Relaxed structures: Ta3NbMo4

In Ta3NbMo4, one Ta atom in 12 (site 3 of 3) was replaced by Ti or Zr. All runs used one cell of 32 atoms, in which the atoms and the lattice relaxed.

Ta3NbMo4 (P4/mmm), relaxed in r2SCAN+SOC:
{"group": "P4/mmm", "cell": {"a": 4.548, "c": 6.434}, "sites": [["Mo", "4i", 0, 0.5, 0.2501], ["Nb", "1d", 0.5, 0.5, 0.5], ["Ta", "1a", 0, 0, 0], ["Ta", "1b", 0, 0, 0.5], ["Ta", "1c", 0.5, 0.5, 0]]}

Ta3NbMo4 (P4/mmm), relaxed in HISS:
{"group": "P4/mmm", "cell": {"a": 4.529, "c": 6.408}, "sites": [["Mo", "4i", 0, 0.5, 0.2505], ["Nb", "1d", 0.5, 0.5, 0.5], ["Ta", "1a", 0, 0, 0], ["Ta", "1b", 0, 0, 0.5], ["Ta", "1c", 0.5, 0.5, 0]]}

Ti substituting for Ta (site 3 of 3) in Ta3NbMo4 (P4/mmm), 1 in 12, relaxed in r2SCAN:
{"group": "I4/mmm", "cell": {"a": 9.087, "c": 12.852}, "sites": [["Mo", "16n", 0, 0.2498, 0.375], ["Mo", "16n", 0, 0.25, 0.1251], ["Nb", "4d", 0, 0.5, 0.25], ["Nb", "4e", 0, 0, 0.249], ["Ta", "2b", 0, 0, 0.5], ["Ta", "4c", 0, 0.5, 0], ["Ta", "8f", 0.25, 0.25, 0.25], ["Ta", "8h", 0.249, 0.249, 0], ["Ti", "2a", 0, 0, 0]]}

Ti substituting for Ta (site 3 of 3) in Ta3NbMo4 (P4/mmm), 1 in 12, relaxed in PBEsol:
{"group": "I4/mmm", "cell": {"a": 9.027, "c": 12.763}, "sites": [["Mo", "16n", 0, 0.2497, 0.375], ["Mo", "16n", 0, 0.2499, 0.1251], ["Nb", "4d", 0, 0.5, 0.25], ["Nb", "4e", 0, 0, 0.251], ["Ta", "2a", 0, 0, 0], ["Ta", "4c", 0, 0.5, 0], ["Ta", "8f", 0.25, 0.25, 0.25], ["Ta", "8h", 0.2491, 0.2491, 0.5], ["Ti", "2b", 0, 0, 0.5]]}

Ti substituting for Ta (site 3 of 3) in Ta3NbMo4 (P4/mmm), 1 in 12, relaxed in r2SCAN+SOC:
{"group": "I4/mmm", "cell": {"a": 9.084, "c": 12.852}, "sites": [["Mo", "16n", 0, 0.2498, 0.125], ["Mo", "16n", 0, 0.25, 0.3749], ["Nb", "4d", 0, 0.5, 0.25], ["Nb", "4e", 0, 0, 0.251], ["Ta", "2a", 0, 0, 0], ["Ta", "4c", 0, 0.5, 0], ["Ta", "8f", 0.25, 0.25, 0.25], ["Ta", "8h", 0.2491, 0.2491, 0.5], ["Ti", "2b", 0, 0, 0.5]]}

Ti substituting for Ta (site 3 of 3) in Ta3NbMo4 (P4/mmm), 1 in 12, relaxed in HSE06:
{"group": "I4/mmm", "cell": {"a": 9.056, "c": 12.816}, "sites": [["Mo", "16n", 0, 0.2498, 0.3749], ["Mo", "16n", 0, 0.25, 0.1253], ["Nb", "4d", 0, 0.5, 0.25], ["Nb", "4e", 0, 0, 0.2489], ["Ta", "2b", 0, 0, 0.5], ["Ta", "4c", 0, 0.5, 0], ["Ta", "8f", 0.25, 0.25, 0.25], ["Ta", "8h", 0.2489, 0.2489, 0], ["Ti", "2a", 0, 0, 0]]}

Ti substituting for Ta (site 3 of 3) in Ta3NbMo4 (P4/mmm), 1 in 12, relaxed in HISS:
{"group": "I4/mmm", "cell": {"a": 9.044, "c": 12.809}, "sites": [["Mo", "16n", 0, 0.2498, 0.1252], ["Mo", "16n", 0, 0.25, 0.3747], ["Nb", "4d", 0, 0.5, 0.25], ["Nb", "4e", 0, 0, 0.2512], ["Ta", "2a", 0, 0, 0], ["Ta", "4c", 0, 0.5, 0], ["Ta", "8f", 0.25, 0.25, 0.25], ["Ta", "8h", 0.2488, 0.2488, 0.5], ["Ti", "2b", 0, 0, 0.5]]}

Zr substituting for Ta (site 3 of 3) in Ta3NbMo4 (P4/mmm), 1 in 12, relaxed in r2SCAN:
{"group": "I4/mmm", "cell": {"a": 9.116, "c": 12.891}, "sites": [["Mo", "16n", 0, 0.2494, 0.1248], ["Mo", "16n", 0, 0.2528, 0.3736], ["Nb", "4d", 0, 0.5, 0.25], ["Nb", "4e", 0, 0, 0.2491], ["Ta", "2a", 0, 0, 0], ["Ta", "4c", 0, 0.5, 0], ["Ta", "8f", 0.25, 0.25, 0.25], ["Ta", "8h", 0.2489, 0.2489, 0], ["Zr", "2b", 0, 0, 0.5]]}

Zr substituting for Ta (site 3 of 3) in Ta3NbMo4 (P4/mmm), 1 in 12, relaxed in PBEsol:
{"group": "I4/mmm", "cell": {"a": 9.053, "c": 12.802}, "sites": [["Mo", "16n", 0, 0.2495, 0.1249], ["Mo", "16n", 0, 0.2525, 0.3738], ["Nb", "4d", 0, 0.5, 0.25], ["Nb", "4e", 0, 0, 0.2491], ["Ta", "2a", 0, 0, 0], ["Ta", "4c", 0, 0.5, 0], ["Ta", "8f", 0.25, 0.25, 0.25], ["Ta", "8h", 0.2489, 0.2489, 0], ["Zr", "2b", 0, 0, 0.5]]}

Zr substituting for Ta (site 3 of 3) in Ta3NbMo4 (P4/mmm), 1 in 12, relaxed in r2SCAN+SOC:
{"group": "I4/mmm", "cell": {"a": 9.114, "c": 12.889}, "sites": [["Mo", "16n", 0, 0.2493, 0.3752], ["Mo", "16n", 0, 0.2528, 0.1264], ["Nb", "4d", 0, 0.5, 0.25], ["Nb", "4e", 0, 0, 0.2509], ["Ta", "2b", 0, 0, 0.5], ["Ta", "4c", 0, 0.5, 0], ["Ta", "8f", 0.25, 0.25, 0.25], ["Ta", "8h", 0.2489, 0.2489, 0.5], ["Zr", "2a", 0, 0, 0]]}

Zr substituting for Ta (site 3 of 3) in Ta3NbMo4 (P4/mmm), 1 in 12, relaxed in HSE06:
{"group": "I4/mmm", "cell": {"a": 9.086, "c": 12.851}, "sites": [["Mo", "16n", 0, 0.2493, 0.375], ["Mo", "16n", 0, 0.2528, 0.1265], ["Nb", "4d", 0, 0.5, 0.25], ["Nb", "4e", 0, 0, 0.2508], ["Ta", "2b", 0, 0, 0.5], ["Ta", "4c", 0, 0.5, 0], ["Ta", "8f", 0.25, 0.25, 0.25], ["Ta", "8h", 0.249, 0.249, 0.5], ["Zr", "2a", 0, 0, 0]]}

Zr substituting for Ta (site 3 of 3) in Ta3NbMo4 (P4/mmm), 1 in 12, relaxed in HISS:
{"group": "I4/mmm", "cell": {"a": 9.076, "c": 12.837}, "sites": [["Mo", "16n", 0, 0.2491, 0.1249], ["Mo", "16n", 0, 0.2531, 0.3733], ["Nb", "4d", 0, 0.5, 0.25], ["Nb", "4e", 0, 0, 0.2493], ["Ta", "2a", 0, 0, 0], ["Ta", "4c", 0, 0.5, 0], ["Ta", "8f", 0.25, 0.25, 0.25], ["Ta", "8h", 0.2491, 0.2491, 0], ["Zr", "2b", 0, 0, 0.5]]}
